Relaxed structures: NbMoAl10

In NbMoAl10, every Mo atom was replaced by Ti, Ta or W. Each began in the structure of NbMoAl10, and the atoms and the lattice relaxed within its symmetry.

NbTiAl10 (R-3), relaxed in PBEsol (VASP):
{"group": "R-3", "cell": {"a": 5.005, "c": 26.583}, "sites": [["Al", "6c", 0, 0, 0.1701], ["Al", "6c", 0, 0, 0.3301], ["Al", "18f", 0.0008, 0.3447, 0.2498], ["Nb", "3a", 0, 0, 0], ["Ti", "3b", 0, 0, 0.5]]}

NbTaAl10 (R-3), relaxed in PBEsol (VASP):
{"group": "R-3", "cell": {"a": 5.015, "c": 26.489}, "sites": [["Al", "6c", 0, 0, 0.1699], ["Al", "6c", 0, 0, 0.33], ["Al", "18f", 0.0002, 0.6558, 0.25], ["Nb", "3a", 0, 0, 0], ["Ta", "3b", 0, 0, 0.5]]}

NbWAl10 (R-3), relaxed in PBEsol (VASP):
{"group": "R-3", "cell": {"a": 4.96, "c": 26.326}, "sites": [["Al", "6c", 0, 0, 0.1694], ["Al", "6c", 0, 0, 0.3302], ["Al", "18f", 0.0038, 0.659, 0.2494], ["Nb", "3a", 0, 0, 0], ["W", "3b", 0, 0, 0.5]]}
